Relaxed structures: Hf2Pd3Au4

In Hf2Pd3Au4, every Hf atom was replaced by Sc, Ti or Ta. Each began in the structure of Hf2Pd3Au4, and the atoms and the lattice relaxed within its symmetry.

Sc2Pd3Au4 (C2/m), relaxed in PBEsol:
{"group": "C2/m", "cell": {"a": 9.195, "b": 4.04, "c": 8.497, "beta": 110.41}, "sites": [["Au", "4i", 0.0041, 0, 0.3343], ["Au", "4i", 0.1654, 0.5, 0.8902], ["Pd", "2a", 0, 0, 0], ["Pd", "4i", 0.1661, 0.5, 0.5562], ["Sc", "4i", 0.1713, 0.5, 0.2322]]}

Sc2Pd3Au4 (C2/m), relaxed in HSE06:
{"group": "C2/m", "cell": {"a": 9.332, "b": 4.084, "c": 8.565, "beta": 110.98}, "sites": [["Au", "4i", 0.0037, 0, 0.3342], ["Au", "4i", 0.1653, 0.5, 0.8908], ["Pd", "2a", 0, 0, 0], ["Pd", "4i", 0.1672, 0.5, 0.5574], ["Sc", "4i", 0.1719, 0.5, 0.2346]]}

Ti2Pd3Au4 (C2/m), relaxed in PBEsol:
{"group": "C2/m", "cell": {"a": 9.045, "b": 3.904, "c": 8.465, "beta": 110.17}, "sites": [["Au", "4i", 0.0022, 0, 0.3315], ["Au", "4i", 0.1662, 0.5, 0.8906], ["Pd", "2a", 0, 0, 0], ["Pd", "4i", 0.1739, 0.5, 0.5614], ["Ti", "4i", 0.171, 0.5, 0.2332]]}

Ti2Pd3Au4 (C2/m), relaxed in HSE06:
{"group": "C2/m", "cell": {"a": 9.19, "b": 3.877, "c": 8.601, "beta": 110.87}, "sites": [["Au", "4i", 0.0024, 0, 0.3318], ["Au", "4i", 0.1662, 0.5, 0.891], ["Pd", "2a", 0, 0, 0], ["Pd", "4i", 0.1762, 0.5, 0.5652], ["Ti", "4i", 0.1722, 0.5, 0.2346]]}

Ta2Pd3Au4 (C2/m), relaxed in PBEsol:
{"group": "C2/m", "cell": {"a": 9.048, "b": 3.928, "c": 8.54, "beta": 108.47}, "sites": [["Au", "4i", 0.0007, 0, 0.3321], ["Au", "4i", 0.1663, 0.5, 0.8884], ["Pd", "2a", 0, 0, 0], ["Pd", "4i", 0.1743, 0.5, 0.5585], ["Ta", "4i", 0.1711, 0.5, 0.2329]]}

Ta2Pd3Au4 (C2/m), relaxed in HSE06:
{"group": "C2/m", "cell": {"a": 9.153, "b": 3.916, "c": 8.619, "beta": 108.69}, "sites": [["Au", "4i", 0.0006, 0, 0.3321], ["Au", "4i", 0.1667, 0.5, 0.8882], ["Pd", "2a", 0, 0, 0], ["Pd", "4i", 0.1756, 0.5, 0.5598], ["Ta", "4i", 0.1714, 0.5, 0.2337]]}

Ti2Pd3Au4 (C2/m), held on the lattice of Hf2Pd3Au4, relaxed in r2SCAN:
{"group": "C2/m", "cell": {"a": 9.34, "b": 3.997, "c": 8.733, "beta": 110.95}, "sites": [["Au", "4i", 0.0031, 0, 0.3316], ["Au", "4i", 0.1651, 0.5, 0.8911], ["Pd", "2a", 0, 0, 0], ["Pd", "4i", 0.1771, 0.5, 0.5656], ["Ti", "4i", 0.1727, 0.5, 0.235]]}

Ti2Pd3Au4 (C2/m), held on the lattice of Hf2Pd3Au4, relaxed in PBEsol:
{"group": "C2/m", "cell": {"a": 9.264, "b": 3.98, "c": 8.65, "beta": 110.95}, "sites": [["Au", "4i", 0.0026, 0, 0.3314], ["Au", "4i", 0.1657, 0.5, 0.8907], ["Pd", "2a", 0, 0, 0], ["Pd", "4i", 0.1756, 0.5, 0.5633], ["Ti", "4i", 0.1719, 0.5, 0.2346]]}

Ti2Pd3Au4 (C2/m), held on the lattice of Hf2Pd3Au4, relaxed in HSE06:
{"group": "C2/m", "cell": {"a": 9.393, "b": 3.985, "c": 8.764, "beta": 111.57}, "sites": [["Au", "4i", 0.0025, 0, 0.3315], ["Au", "4i", 0.1651, 0.5, 0.8915], ["Pd", "2a", 0, 0, 0], ["Pd", "4i", 0.1785, 0.5, 0.5675], ["Ti", "4i", 0.1735, 0.5, 0.2365]]}
